Computed properties of Cs2PbF2Cl2 (I4/mmm)

The starting structure is a calculated one, made by putting other elements into a structure from the Materials Project or the Crystallography Open Database and relaxing it with the learned potential PET-OMat.

The geometry is from HSE06 (our DFT code, 420 eV cutoff) under symmetry constraints. Single-point runs followed with r2SCAN+SOC (our DFT code). Values from r2SCAN (our DFT code) and the machine-learned potential PET-MAD-S 1.6 follow a separate relaxation.

Computing times, on virtual CPUs of a shared AMD EPYC server
Method | k-points | One run
HSE06 (our DFT code) | 5×5×5 | 48 s on 2 CPUs
HSE06 (VASP) | 3×3×3 | not given
r2SCAN (our DFT code) | 5×5×5 | 28 s on 1 CPU
MS-B86bl (VASP) | 5×5×5 | not given
r2SCAN+SOC (our DFT code) | 5×5×5 | 62 s on 1 CPU
N12-SX (VASP) | 3×3×3 | not given
PET-MAD-S 1.6 | n/a | under 1 s on 1 CPU
One run is the wall time to compute the 7-atom cell from scratch, at fixed geometry with those k-points, plus any analysis of its bands, orbitals and charges, which differs between methods. Semilocal runs correct the energies, forces and stresses of HSE06 (VASP) and N12-SX (VASP) for a coarse k-mesh, and a single run's time leaves them out.

{"space_group": "I4/mmm (No. 139)", "abc_angstrom": [4.926, 4.926, 17.683], "angles": [90, 90, 90], "sites": [["F", "4c", 0, 0.5, 0], ["Cl", "4e", 0, 0, 0.1648], ["Cs", "4e", 0, 0, 0.3651], ["Pb", "2a", 0, 0, 0]]}

Pb has 2 Cl at 2.91 and 4 F at 2.46 Å.

At 0 K, PBEsol in our DFT code finds no imaginary vibration at the zone centre.

Property | Method and value
Band gap (eV) | HSE06 gives 4.45, r2SCAN gives 3.78, r2SCAN+SOC gives 2.96
Formation energy (eV/atom) | HSE06 gives −2.213, r2SCAN gives −2.375, PET-MAD-S 1.6 gives −2.396
Volume per atom (Å³) | HSE06 gives 30.65, r2SCAN gives 29.83, PET-MAD-S 1.6 gives 29.67
Bulk modulus (GPa) | PET-MAD-S 1.6 gives 25
Harmonic-mean electron mass (m_e) | r2SCAN gives 0.580, r2SCAN+SOC gives 0.683
Harmonic-mean hole mass (m_e) | r2SCAN gives 0.73, r2SCAN+SOC gives 0.69
Shear modulus (GPa) | PET-MAD-S 1.6 gives 12

In HSE06 the gap is direct.